Crystal record: In4TaNb3O16 (C2)

This crystal was derived from InTaO4 (P2/c) by rearranging the In and Ta atoms into a pattern of space group C2, then replacing 75% of the Ta by Nb in an ordered pattern.

How was it computed?
r2SCAN: meta-GGA DFT (VASP), gave the structure
HSE06: hybrid DFT (VASP), at the r2SCAN geometry
PBEsol: plane-wave DFT (VASP), relaxed for itself

Computing times, on virtual CPUs of a shared Intel Xeon server
Method | k-points | One run
r2SCAN (VASP) | 4×4×4 | 3.8 min on 8 CPUs
PBEsol (VASP) | 4×4×4 | 3.5 min on 4 CPUs
mBJ (VASP) | 4×4×4 | 16 min on 8 CPUs
MN12-SX (VASP) | 2×2×2 | 8.1 min on 16 CPUs
HSE06 (VASP) | 2×2×2 | 8.8 min on 16 CPUs
One run is the wall time to compute the 24-atom cell from scratch, at fixed geometry with those k-points, plus any analysis of its bands, orbitals and charges, which differs between methods.

What does the calculation predict?
Property | r2SCAN | HSE06 | PBEsol
Band gap (eV) | 3.54 | 4.58 | 3.13
Formation energy (eV/atom) | −2.543 | n/a | −2.340
Volume per atom (Å³) | 12.17 | n/a | 12.09
Harmonic-mean electron mass (m_e) | 3.557 | n/a | 2.335

In r2SCAN the gap is direct in this ordered cell; the valence edge is mainly O p; the conduction edge is mainly Nb d.

What is known of its stability?
At 0 K, the machine-learned potential MACE-MPA-0 finds no imaginary vibration at the zone centre.

Where are the atoms?
data_In4TaNb3O16
_symmetry_space_group_name_H-M 'C2'
_symmetry_Int_Tables_number 5
_cell_length_a 9.687
_cell_length_b 11.597
_cell_length_c 7.082
_cell_angle_alpha 90
_cell_angle_beta 132.77
_cell_angle_gamma 90
loop_
_atom_site_label
_atom_site_fract_x
_atom_site_fract_y
_atom_site_fract_z
O1 0.3086 0.32 0.3501
O2 0.2038 0.3136 0.6576
O3 0.0538 0.4337 0.8501
O4 0.4531 0.4271 0.1977
O5 0.4901 0.1725 0.1825
O6 0.0118 0.18 0.7997
O7 0.2228 0.0625 0.6812
O8 0.2782 0.0772 0.3366
In1 0.2482 0.7841 0.0024
In2 0 0.4618 0.5
Nb1 0 0.9686 0.5
Ta1 0 0.5361 0
In3 0 0.0352 0
Nb2 0.251 0.2147 0.4889